Computed properties of In6AlAs5Sb2 (Cm)

The starting structure is that of InAs (F-43m), with 2/7 of the As replaced by Sb and 1/7 of the In replaced by Al in one ordered arrangement.

Method
PBEsol: plane-wave DFT (VASP), gave the structure
PET-OMat-S: machine-learned potential, relaxed for itself

Computing times, on virtual CPUs of a shared server
Method | k-points | One run
PBEsol (VASP) | 6×6×2 | 3 min on 6 CPUs
PET-OMat-S | n/a | under 1 s on 1 CPU
One run is the wall time to compute the 14-atom cell from scratch, at fixed geometry with those k-points, plus any analysis of its bands, orbitals and charges, which differs between methods.

Properties
Method | Formation energy (eV/atom) | Volume per atom (Å³) | Bulk modulus (GPa)
PBEsol | −0.167 | 29.11 | n/a
PET-OMat-S | −0.208 | 30.50 | 46

It has no band gap in PBEsol. The tight-binding model GFN1-xTB has no result, as it failed a test of convergence.

Stability
At 0 K, PET-OMat-S finds no imaginary vibration in a supercell of 56 atoms.

Structure
The crystal is monoclinic, Cm (No. 8), with a = 14.456 Å, b = 4.350 Å, c = 13.025 Å, β = 95.7°. Its sites are Al 2a (0.9541, 0, 0.6128); As 2a (0.0017, 0, 0.9900), 2a (0.7175, 0, 0.8558), 2a (0.4301, 0, 0.7066), 2a (0.8605, 0, 0.4438), 2a (0.5692, 0, 0.2818); In 2a (0.5386, 0, 0.8851), 2a (0.2554, 0, 0.7525), 2a (0.6789, 0, 0.4559), 2a (0.3998, 0, 0.3398), 2a (0.0978, 0, 0.1735), 2a (0.8265, 0, 0.0294); Sb 2a (0.1316, 0, 0.5726), 2a (0.2883, 0, 0.1505). Al has 3 As at 2.47 to 2.54 and 1 Sb at 2.67 Å.